Relaxed structures: Al7P2As5

In Al7P2As5, one Al atom in 21 (site 1 of 7) was replaced by Be, Mg or Sn. All runs used one cell of 42 atoms, in which the atoms and the lattice relaxed.

Be substituting for Al (site 1 of 7) in Al7P2As5 (R3m), 1 in 21, relaxed in r2SCAN (VASP):
42
Lattice="-0.0054 6.8524 -0.0027 5.9316 -3.4309 -0.0027 -1.9601 -1.1317 -22.643" pbc="T T T"
As 3.959 2.286 -20.419
As 1.987 -1.139 -20.27
As 0.007 2.29 -20.27
Al -0.022 -0.013 -19.459
Al 3.967 0.047 -19.461
Al 2.024 3.412 -19.461
As 0.001 0 -16.993
As 3.958 0.005 -16.996
As 1.983 3.425 -16.996
Al 3.963 -2.28 -16.147
Al 1.982 1.144 -16.147
Al 0.007 4.572 -16.147
P 3.961 -2.281 -13.77
P 1.981 1.144 -13.77
P 0.005 4.571 -13.77
Al 1.986 -1.138 -13.025
Al 0.007 2.289 -13.025
Al 3.96 2.286 -13.031
As 1.985 -1.138 -10.567
As 0.007 2.288 -10.567
As 3.96 2.286 -10.572
Al 0.01 0.006 -9.715
Al 3.963 0.003 -9.723
Al 1.985 3.431 -9.723
As 0.008 0.004 -7.262
As 3.96 0.002 -7.272
As 1.982 3.429 -7.272
Al 3.964 -2.279 -6.408
Al 1.989 1.149 -6.408
Al 0.008 4.572 -6.408
As 3.947 -2.284 -3.968
As 1.982 1.144 -3.967
As -0.004 4.56 -3.968
Al 1.973 -1.134 -3.069
Al 0.004 2.276 -3.069
Al 3.968 2.291 -3.071
P 1.886 -1.094 -0.728
P -0.004 2.18 -0.728
P 4.037 2.331 -0.729
Be 0.002 0.001 -0.098
Al 3.953 -0.004 -0.106
Al 1.973 3.425 -0.106

Be substituting for Al (site 1 of 7) in Al7P2As5 (R3m), 1 in 21, relaxed in PBE (VASP):
42
Lattice="-0.0016 6.9051 -0.004 5.9792 -3.454 -0.004 -1.9696 -1.1371 -22.8378" pbc="T T T"
As 4 2.309 -20.619
As 2.008 -1.143 -20.454
As 0.015 2.311 -20.454
Al -0.021 -0.012 -19.632
Al 4.004 0.056 -19.635
Al 2.05 3.44 -19.635
As 0.007 0.004 -17.143
As 3.997 0.011 -17.147
As 2.008 3.456 -17.147
Al 4 -2.293 -16.283
Al 2.005 1.157 -16.283
Al 0.014 4.61 -16.283
P 3.998 -2.294 -13.891
P 2.003 1.156 -13.891
P 0.012 4.609 -13.891
Al 3.999 2.309 -13.154
Al 2.006 -1.144 -13.145
Al 0.013 2.309 -13.145
As 2.004 -1.144 -10.663
As 0.011 2.308 -10.663
As 3.998 2.308 -10.67
Al 0.013 0.008 -9.8
Al 3.999 0.008 -9.81
Al 2.006 3.46 -9.81
As 0.01 0.006 -7.322
As 3.996 0.005 -7.335
As 2.002 3.458 -7.335
Al 3.996 -2.294 -6.459
Al 2.008 1.159 -6.459
Al 0.012 4.607 -6.459
As 3.981 -2.296 -3.994
As 2.005 1.158 -3.994
As 0.003 4.595 -3.994
Al 1.988 -1.14 -3.082
Al 0.007 2.292 -3.082
Al 4.005 2.312 -3.086
P 1.891 -1.094 -0.725
P -0.002 2.185 -0.725
P 4.084 2.358 -0.728
Be 0.003 0.002 -0.106
Al 3.986 -0.001 -0.118
Al 1.992 3.453 -0.118

Mg substituting for Al (site 1 of 7) in Al7P2As5 (R3m), 1 in 21, relaxed in r2SCAN (VASP):
42
Lattice="-0.0045 6.9009 -0.0033 5.9741 -3.4544 -0.0033 -1.9708 -1.1379 -22.7637" pbc="T T T"
As 2.005 -1.144 -20.361
As 0.011 2.308 -20.361
As 3.99 2.304 -20.271
Al 0.016 0.009 -19.497
Al 3.999 0.01 -19.495
Al 2.009 3.458 -19.495
As 0.016 0.009 -17.025
As 3.988 -0.01 -17.025
As 1.986 3.459 -17.025
Al 3.993 -2.304 -16.192
Al 2.006 1.158 -16.193
Al 0.002 4.61 -16.192
P 3.992 -2.301 -13.814
P 1.999 1.154 -13.814
P 0.003 4.607 -13.814
Al 2.002 -1.146 -13.084
Al 0.008 2.307 -13.084
Al 3.989 2.303 -13.082
As 2.002 -1.147 -10.624
As 0.008 2.307 -10.624
As 3.987 2.302 -10.622
Al 0.012 0.007 -9.795
Al 3.992 0.003 -9.787
Al 1.999 3.456 -9.787
As 0.01 0.006 -7.345
As 3.99 0.002 -7.332
As 1.997 3.454 -7.332
Al 4 -2.299 -6.492
Al 1.997 1.153 -6.49
Al 0.009 4.614 -6.492
As 4.005 -2.31 -4.048
As 1.977 1.141 -4.044
As 0.002 4.624 -4.048
Al 2.025 -1.161 -3.161
Al 0.007 2.335 -3.161
Al 3.967 2.29 -3.164
P 2.087 -1.209 -0.828
P 3.877 2.238 -0.83
P -0.004 2.412 -0.828
Mg 0.001 0.001 -0.093
Al 3.982 -0.004 -0.102
Al 1.987 3.45 -0.102

Mg substituting for Al (site 1 of 7) in Al7P2As5 (R3m), 1 in 21, relaxed in PBE (VASP):
42
Lattice="-0.0004 6.9591 -0.0051 6.0266 -3.4799 -0.0051 -1.9795 -1.1429 -22.9528" pbc="T T T"
As 2.031 -1.149 -20.538
As 0.021 2.333 -20.538
As 4.036 2.33 -20.453
Al 0.022 0.013 -19.664
Al 4.041 0.016 -19.662
Al 2.034 3.492 -19.662
As 0.025 0.014 -17.169
As 4.034 -0.002 -17.17
As 2.015 3.495 -17.17
Al 4.036 -2.317 -16.324
Al 2.033 1.174 -16.326
Al 0.012 4.654 -16.324
P 4.034 -2.315 -13.93
P 2.025 1.169 -13.931
P 0.012 4.65 -13.93
Al 2.026 -1.151 -13.202
Al 0.016 2.33 -13.202
Al 4.033 2.328 -13.2
As 2.025 -1.153 -10.717
As 0.014 2.33 -10.717
As 4.03 2.326 -10.717
Al 0.017 0.01 -9.88
Al 4.033 0.008 -9.872
Al 2.023 3.489 -9.872
As 0.013 0.007 -7.405
As 4.03 0.006 -7.392
As 2.02 3.487 -7.392
Al 4.038 -2.316 -6.543
Al 2.018 1.165 -6.542
Al 0.013 4.654 -6.543
As 4.045 -2.327 -4.075
As 1.997 1.153 -4.072
As 0.007 4.666 -4.075
Al 2.046 -1.171 -3.179
Al 4.003 2.311 -3.182
Al 0.009 2.357 -3.179
P 2.105 -1.216 -0.83
P 3.916 2.261 -0.832
P -0.001 2.431 -0.83
Mg 0.002 0.001 -0.107
Al 4.019 -0.002 -0.113
Al 2.008 3.481 -0.113

Sn substituting for Al (site 1 of 7) in Al7P2As5 (R3m), 1 in 21, relaxed in r2SCAN (VASP):
42
Lattice="0.0003 6.9171 0.0084 5.9906 -3.4583 0.0084 -2.0449 -1.1806 -22.7849" pbc="T T T"
As 1.974 -1.164 -20.354
As -0.021 2.292 -20.354
As 3.979 2.297 -20.168
Al 0.008 0.005 -19.47
Al 3.972 -0.048 -19.467
Al 1.945 3.464 -19.467
As -0.02 -0.011 -17.02
As 3.962 -0.026 -17.017
As 1.959 3.445 -17.017
Al 3.962 -2.329 -16.184
Al 1.972 1.138 -16.18
Al -0.036 4.596 -16.184
P 3.97 -2.323 -13.814
P 1.976 1.141 -13.811
P -0.026 4.6 -13.814
Al 1.973 -1.168 -13.084
Al -0.025 2.292 -13.084
Al 3.968 2.291 -13.068
As 1.975 -1.168 -10.626
As -0.024 2.294 -10.626
As 3.968 2.291 -10.612
Al -0.025 -0.014 -9.809
Al 3.969 -0.015 -9.786
Al 1.971 3.445 -9.786
As -0.023 -0.013 -7.356
As 3.972 -0.013 -7.326
As 1.975 3.446 -7.326
Al 3.976 -2.323 -6.51
Al 1.965 1.134 -6.511
Al -0.023 4.605 -6.51
As 1.96 1.131 -4.051
As 3.993 -2.324 -4.047
As -0.016 4.619 -4.047
Al 2.002 -1.176 -3.221
Al -0.017 2.322 -3.221
Al 3.95 2.281 -3.23
P 2.153 -1.248 -0.852
P 3.819 2.205 -0.87
P -0.005 2.488 -0.852
Sn 5.978 3.451 -0.054
Al 3.987 0.002 -0.037
Al 1.995 3.451 -0.037

Sn substituting for Al (site 1 of 7) in Al7P2As5 (R3m), 1 in 21, relaxed in PBE (VASP):
42
Lattice="0.0008 6.9785 0.0082 6.0439 -3.4886 0.0082 -2.0617 -1.1903 -22.9975" pbc="T T T"
As 1.995 -1.172 -20.549
As -0.018 2.313 -20.549
As 4.017 2.319 -20.346
Al 0.013 0.007 -19.648
Al 4.01 -0.049 -19.645
Al 1.963 3.497 -19.645
As -0.018 -0.011 -17.173
As 3.998 -0.027 -17.17
As 1.976 3.476 -17.17
Al 3.998 -2.35 -16.328
Al 1.99 1.149 -16.323
Al -0.036 4.637 -16.328
P 4.007 -2.343 -13.942
P 1.995 1.152 -13.938
P -0.025 4.642 -13.942
Al 1.991 -1.178 -13.213
Al -0.024 2.314 -13.213
Al 4.005 2.312 -13.195
As 1.993 -1.178 -10.731
As -0.023 2.315 -10.731
As 4.003 2.311 -10.716
Al -0.025 -0.014 -9.904
Al 4.005 -0.015 -9.88
Al 1.989 3.476 -9.88
As -0.022 -0.013 -7.428
As 4.008 -0.012 -7.397
As 1.994 3.477 -7.397
Al 4.013 -2.343 -6.57
Al 1.983 1.145 -6.572
Al -0.022 4.647 -6.57
As 4.03 -2.344 -4.084
As 1.976 1.141 -4.09
As -0.015 4.662 -4.084
Al 3.983 2.3 -3.257
Al 2.022 -1.187 -3.246
Al -0.017 2.345 -3.246
P 2.173 -1.26 -0.862
P 3.849 2.222 -0.883
P -0.005 2.512 -0.862
Sn 6.029 3.481 -0.052
Al 4.022 0.003 -0.047
Al 2.014 3.482 -0.047
